Relaxed structures: Ru4Co3

Films of Ru4Co3 with (11-20) faces were cut to different thicknesses. Each has the bulk's composition, and bare surfaces. Indices refer to the conventional cell of the ordered crystal (R-3m). On the cubic axes of the simpler crystal in which Co and Ru aren't told apart, (11-20) is of the type {110}. The in-plane lattice was held at the bulk's, and all atoms relaxed.

The (11-20) surface of Ru4Co3 (R-3m), 3.9 Å film, spin-polarized, relaxed in PBEsol:
21
Lattice="14.621 0.0001 0 -0.4615 4.4754 0 0 0 15.5977" pbc="T T F"
Ru 1.967 0.978 6.602
Ru 8.245 1.607 6.582
Ru 5.914 2.868 6.582
Ru 12.192 3.497 6.602
Co 10.429 0.279 6.673
Co -0.231 2.238 6.68
Co 3.73 4.196 6.673
Co 0 0 7.799
Ru 6.216 0.692 7.799
Ru 12.389 1.258 7.799
Co 3.948 1.934 7.799
Co 10.212 2.542 7.799
Ru 1.77 3.218 7.799
Ru 7.943 3.783 7.799
Co 10.429 0.279 8.924
Co -0.231 2.238 8.918
Co 3.73 4.196 8.924
Ru 1.967 0.978 8.996
Ru 8.245 1.607 9.016
Ru 5.914 2.868 9.016
Ru 12.192 3.497 8.996

The (11-20) surface of Ru4Co3 (R-3m), 5.2 Å film, spin-polarized, relaxed in PBEsol:
28
Lattice="14.621 0.0001 0 -0.4615 4.4754 0 0 0 16.8965" pbc="T T F"
Ru 1.975 0.971 6.639
Ru 8.225 1.588 6.6
Ru 5.935 2.888 6.6
Ru 12.184 3.505 6.639
Co 10.432 0.3 6.725
Co -0.231 2.238 6.715
Co 3.727 4.175 6.725
Co 0 0 7.742
Ru 6.165 0.684 7.723
Ru 12.416 1.271 7.736
Ru 1.743 3.205 7.736
Ru 7.995 3.792 7.723
Co 3.951 1.939 7.757
Co 10.208 2.537 7.757
Co 10.439 0.299 9.139
Co 3.721 4.177 9.139
Ru 1.974 0.967 9.16
Ru 8.226 1.554 9.174
Co -0.231 2.238 9.155
Ru 5.934 2.922 9.174
Ru 12.185 3.509 9.16
Co 0 0 10.182
Co 3.958 1.938 10.171
Co 10.201 2.538 10.171
Ru 6.166 0.65 10.296
Ru 12.415 1.267 10.257
Ru 1.745 3.209 10.257
Ru 7.994 3.825 10.296

The (11-20) surface of Ru4Co3 (R-3m), 6.5 Å film, spin-polarized, relaxed in PBEsol:
35
Lattice="14.621 0.0001 0 -0.4615 4.4754 0 0 0 18.1953" pbc="T T F"
Ru 1.976 0.967 6.615
Ru 8.255 1.594 6.571
Ru 5.905 2.881 6.571
Ru 12.183 3.509 6.615
Co 10.436 0.302 6.727
Co -0.231 2.238 6.709
Co 3.724 4.173 6.727
Ru 6.185 0.679 7.718
Ru 12.413 1.27 7.745
Ru 1.746 3.205 7.745
Ru 7.975 3.796 7.718
Co 0 0 7.793
Co 3.94 1.942 7.806
Co 10.22 2.533 7.806
Co 10.439 0.295 9.098
Ru 1.965 0.961 9.098
Ru 8.228 1.598 9.098
Co -0.231 2.238 9.098
Ru 5.931 2.877 9.098
Ru 12.195 3.515 9.098
Co 3.721 4.181 9.098
Co 0 0 10.402
Co 3.94 1.942 10.39
Co 10.22 2.533 10.39
Ru 6.185 0.679 10.477
Ru 12.413 1.27 10.451
Ru 1.746 3.205 10.451
Ru 7.975 3.796 10.477
Co 10.436 0.302 11.468
Co -0.231 2.238 11.487
Co 3.724 4.173 11.468
Ru 1.976 0.967 11.58
Ru 8.255 1.594 11.625
Ru 5.905 2.881 11.625
Ru 12.183 3.509 11.58
